Tetragonal KBa2SbO from first principles

The starting structure is a calculated one from the Alexandria database (agm001618816).

The geometry is from HSE06 (VASP, 520 eV cutoff) under symmetry constraints. Values from r2SCAN (VASP) follow a separate relaxation.

Computing times, on virtual CPUs of a shared Intel Xeon server
Method | k-points | One run
HSE06 (VASP) | 4×4×5 | 8.5 min on 16 CPUs
r2SCAN (VASP) | 4×4×5 | 1.8 min on 1 CPU
MS1 (VASP) | 4×4×5 | 1.7 min on 1 CPU
SCAN (VASP) | 4×4×5 | 2.7 min on 1 CPU
ωB97X (VASP) | 3×3×3 | 3.2 min on 8 CPUs
One run is the wall time to compute the 5-atom cell from scratch, at fixed geometry with those k-points, plus any analysis of its bands, orbitals and charges, which differs between methods. Semilocal runs correct the energies, forces and stresses of ωB97X (VASP) for a coarse k-mesh, and a single run's time leaves them out.

Spin-orbit coupling is left out of the gap, though the crystal holds Sb. A mobility here is the drift mobility that phonons alone allow, with no impurities, defects or alloy disorder; a Hall mobility can be 0.6 to 2 times that. It is from the Boltzmann equation at its own method's geometry, with bands fitted to a separate HSE06 run and spin–orbit coupling added. The phonons and couplings are PBEsol's, as the program for them takes no meta-GGA. The phonons are adjusted to match the speeds of sound and zone-centre vibrations of that method, and PBEsol's permittivity is lowered by a rule tuned to measured ones. In tests with r2SCAN the mobility was 0.7 to 1.2 times the highest measured one for the purest crystals (Si, Ge, GaAs and InP). Across 33 crystals this ratio was typically 1.3, as it was with PBEsol, and between 0.8 and 5 in four cases out of five. A change of under about 10% can be numerical.

Tetragonal, P4/mmm (No. 123), with a = 5.396 Å, c = 5.272 Å
O 1b (0, 0, 1/2)
K 1a (0, 0, 0)
Sb 1c (1/2, 1/2, 0)
Ba 2e (0, 1/2, 1/2)

At 0 K, PBEsol in the program Quantum ESPRESSO finds no imaginary vibration at the zone centre, though the machine-learned potential MACE-MPA-0+D3(BJ) finds a vibration that is very soft or unstable.

Property | HSE06 | r2SCAN
Band gap (eV) | 0.86 | 0.64
Formation energy (eV/atom) | −1.596 | −1.735
Volume per atom (Å³) | 30.70 | 30.79
Electron mobility at 300 K (mean over directions), in cm²/(V s) | n/a | 128

In HSE06 the gap is direct; the valence edge is mainly Sb p; the conduction edge is mainly Ba d. ωB97X typically makes a semiconductor's gap 4.2 eV too wide. The hybrid ωB97X in the program VASP disagrees on the band gap, giving 4.73 eV. LDA in the program VASP disagrees on the band gap, giving 0.11 eV.